Relaxed structures: Mg6AuBi2

Films of Mg6AuBi2 with (10-10) faces were cut to different thicknesses. Each has the bulk's composition, and bare surfaces. Indices refer to the conventional cell of the ordered crystal (P-62m). The in-plane lattice was held at the bulk's, and all atoms relaxed.

Mg6AuBi2 (P-62m), relaxed in PBEsol:
{"group": "P-62m", "cell": {"a": 7.639, "c": 4.121}, "sites": [["Au", "1a", 0, 0, 0], ["Bi", "2d", "1/3", "2/3", 0.5], ["Mg", "3f", 0, 0.3672, 0], ["Mg", "3g", 0, 0.7632, 0.5]]}

The (10-10) surface of Mg6AuBi2 (P-62m), 6.6 Å film, relaxed in r2SCAN:
9
Lattice="7.635 0 0 0 4.1632 0 0 0 17.859" pbc="T T F"
Bi 7.581 2.082 6.499
Mg 5.54 0 6.81
Mg 2.785 2.082 7.416
Mg 0.752 0 8.93
Au 3.732 0 8.93
Mg 5.695 2.082 8.93
Mg 2.785 2.082 10.443
Mg 5.54 0 11.049
Bi 7.581 2.082 11.36

The (10-10) surface of Mg6AuBi2 (P-62m), 6.6 Å film, relaxed in PBEsol:
9
Lattice="7.6391 0 0 0 4.1211 0 0 0 17.859" pbc="T T F"
Bi 7.589 2.061 6.487
Mg 5.497 0 6.776
Mg 2.799 2.061 7.396
Mg 0.777 0 8.93
Au 3.746 0 8.93
Mg 5.722 2.061 8.93
Mg 2.799 2.061 10.463
Mg 5.497 0 11.083
Bi 7.589 2.061 11.372

The (10-10) surface of Mg6AuBi2 (P-62m), 13.2 Å film, relaxed in r2SCAN:
18
Lattice="7.635 0 0 0 4.1632 0 0 0 24.4748" pbc="T T F"
Bi 7.628 2.082 6.643
Mg 5.585 0 6.836
Mg 2.883 2.082 7.359
Mg 0.913 0 8.797
Au 3.773 0 8.866
Mg 5.646 2.082 8.996
Mg 2.822 2.082 10.419
Bi 7.591 2.082 11.241
Mg 5.151 0 11.333
Mg 1.333 0 13.142
Bi 3.774 2.082 13.234
Mg 6.639 2.082 14.056
Mg 1.829 2.082 15.479
Au 7.59 0 15.609
Mg 4.731 0 15.677
Mg 6.701 2.082 17.116
Mg 1.768 0 17.639
Bi 3.811 2.082 17.832

The (10-10) surface of Mg6AuBi2 (P-62m), 13.2 Å film, relaxed in PBEsol:
18
Lattice="7.6391 0 0 0 4.1211 0 0 0 24.4748" pbc="T T F"
Bi 7.631 2.061 6.63
Mg 5.552 0 6.808
Mg 2.88 2.061 7.35
Mg 0.898 0 8.824
Au 3.777 0 8.87
Mg 5.665 2.061 8.989
Mg 2.83 2.061 10.425
Bi 7.604 2.061 11.241
Mg 5.178 0 11.338
Mg 1.358 0 13.137
Bi 3.784 2.061 13.234
Mg 6.649 2.061 14.05
Mg 1.845 2.061 15.485
Au 7.597 0 15.605
Mg 4.718 0 15.651
Mg 6.7 2.061 17.125
Mg 1.733 0 17.667
Bi 3.811 2.061 17.845

The (10-10) surface of Mg6AuBi2 (P-62m), 19.8 Å film, relaxed in r2SCAN:
27
Lattice="7.635 0 0 0 4.1632 0 0 0 31.0906" pbc="T T F"
Bi 0.007 2.082 6.614
Mg 5.599 0 6.831
Mg 2.884 2.082 7.38
Mg 0.913 0 8.826
Au 3.79 0 8.885
Mg 5.663 2.082 8.979
Mg 2.857 2.082 10.442
Bi 7.618 2.082 11.175
Mg 5.209 0 11.34
Mg 1.332 0 13.131
Bi 3.781 2.082 13.298
Mg 6.7 2.082 13.989
Mg 4.82 0 15.545
Au 7.6 0 15.545
Mg 1.765 2.082 15.545
Mg 6.7 2.082 17.101
Bi 3.781 2.082 17.793
Mg 1.332 0 17.96
Mg 5.209 0 19.75
Bi 7.618 2.082 19.916
Mg 2.857 2.082 20.648
Mg 5.663 2.082 22.112
Au 3.79 0 22.205
Mg 0.913 0 22.265
Mg 2.884 2.082 23.711
Mg 5.599 0 24.26
Bi 0.007 2.082 24.476

The (10-10) surface of Mg6AuBi2 (P-62m), 19.8 Å film, relaxed in PBEsol:
27
Lattice="7.6391 0 0 0 4.1211 0 0 0 31.0906" pbc="T T F"
Bi 0.004 2.061 6.595
Mg 5.563 0 6.798
Mg 2.882 2.061 7.361
Mg 0.904 0 8.831
Au 3.794 0 8.882
Mg 5.677 2.061 8.968
Mg 2.858 2.061 10.44
Bi 7.626 2.061 11.17
Mg 5.232 0 11.343
Mg 1.343 0 13.119
Bi 3.787 2.061 13.288
Mg 6.704 2.061 13.981
Mg 4.815 0 15.545
Au 7.608 0 15.545
Mg 1.779 2.061 15.545
Mg 6.704 2.061 17.11
Bi 3.787 2.061 17.803
Mg 1.343 0 17.972
Mg 5.232 0 19.748
Bi 7.626 2.061 19.921
Mg 2.858 2.061 20.651
Mg 5.677 2.061 22.122
Au 3.794 0 22.209
Mg 0.904 0 22.26
Mg 2.882 2.061 23.73
Mg 5.563 0 24.293
Bi 0.004 2.061 24.496
